Relaxed structures: C14H14N4O6

In C14H14N4O6, every O atom was replaced by S or Se. Each began in the structure of C14H14N4O6, and the atoms and the lattice relaxed within its symmetry.

C14H14N4O6 (P-1), relaxed in r2SCAN+D3(BJ)-ATM:
{"group": "P-1", "cell": {"a": 3.66, "b": 7.42, "c": 12.373, "alpha": 85.96, "beta": 88.65, "gamma": 83.24}, "sites": [["C", "2i", 0.004, 0.6331, 0.7748], ["C", "2i", 0.069, 0.708, 0.2891], ["C", "2i", 0.0709, 0.4223, 0.6421], ["C", "2i", 0.1297, 0.4925, 0.1515], ["C", "2i", 0.1683, 0.6656, 0.1838], ["C", "2i", 0.3026, 0.8037, 0.1021], ["C", "2i", 0.4512, 0.9303, 0.5469], ["H", "2i", 0.0395, 0.7698, 0.7937], ["H", "2i", 0.0953, 0.8384, 0.3199], ["H", "2i", 0.1682, 0.3945, 0.5612], ["H", "2i", 0.2048, 0.6875, 0.612], ["H", "2i", 0.2072, 0.4551, 0.0706], ["H", "2i", 0.4345, 0.9659, 0.2213], ["H", "2i", 0.49, 0.9525, 0.9126], ["N", "2i", 0.1014, 0.5879, 0.6744], ["N", "2i", 0.4143, 0.951, 0.1406], ["O", "2i", 0.3009, 0.7767, 0.0044], ["O", "2i", 0.3166, 0.7915, 0.5178], ["O", "2i", 0.4916, 0.0392, 0.3579]]}

C14H14N4S6 (P-1), unstable to distortion according to a learned potential, relaxed in r2SCAN+D3(BJ)-ATM:
{"group": "P-1", "cell": {"a": 4.414, "b": 8.896, "c": 11.638, "alpha": 103.06, "beta": 93.52, "gamma": 99.02}, "sites": [["C", "2i", 0.0074, 0.3483, 0.2792], ["C", "2i", 0.0961, 0.5193, 0.6625], ["C", "2i", 0.1303, 0.6268, 0.2106], ["C", "2i", 0.1766, 0.3562, 0.182], ["C", "2i", 0.2375, 0.4981, 0.1486], ["C", "2i", 0.2859, 0.2159, 0.1131], ["C", "2i", 0.4339, 0.0707, 0.532], ["H", "2i", 0.0519, 0.7588, 0.6913], ["H", "2i", 0.122, 0.2864, 0.6574], ["H", "2i", 0.1659, 0.7397, 0.1891], ["H", "2i", 0.2308, 0.5151, 0.5878], ["H", "2i", 0.3678, 0.5086, 0.0744], ["H", "2i", 0.3692, 0.1351, 0.2629], ["H", "2i", 0.435, 0.0177, 0.1278], ["N", "2i", 0.033, 0.3857, 0.6979], ["N", "2i", 0.3537, 0.1134, 0.1722], ["S", "2i", 0.2658, 0.0624, 0.657], ["S", "2i", 0.3082, 0.1939, 0.9673], ["S", "2i", 0.4589, 0.2312, 0.476]]}

C14H14N4Se6 (P-1), relaxed in r2SCAN+D3(BJ)-ATM:
{"group": "P-1", "cell": {"a": 3.111, "b": 9.733, "c": 14.306, "alpha": 97.5, "beta": 95.55, "gamma": 90.09}, "sites": [["C", "2i", 0.0077, 0.5369, 0.6672], ["C", "2i", 0.0842, 0.6571, 0.727], ["C", "2i", 0.0885, 0.4053, 0.7945], ["C", "2i", 0.1653, 0.6543, 0.8262], ["C", "2i", 0.1658, 0.5222, 0.8575], ["C", "2i", 0.2517, 0.7789, 0.8905], ["C", "2i", 0.478, 0.9401, 0.4688], ["H", "2i", 0.0589, 0.6745, 0.3457], ["H", "2i", 0.0609, 0.4664, 0.4086], ["H", "2i", 0.071, 0.7522, 0.6952], ["H", "2i", 0.0848, 0.3024, 0.8149], ["H", "2i", 0.2265, 0.5125, 0.9319], ["H", "2i", 0.2786, 0.9072, 0.7876], ["H", "2i", 0.3555, 0.9878, 0.903], ["N", "2i", 0.0136, 0.4134, 0.7006], ["N", "2i", 0.2687, 0.9009, 0.8575], ["Se", "2i", 0.3209, 0.7779, 0.0211], ["Se", "2i", 0.4102, 0.9375, 0.3358], ["Se", "2i", 0.4865, 0.764, 0.5102]]}
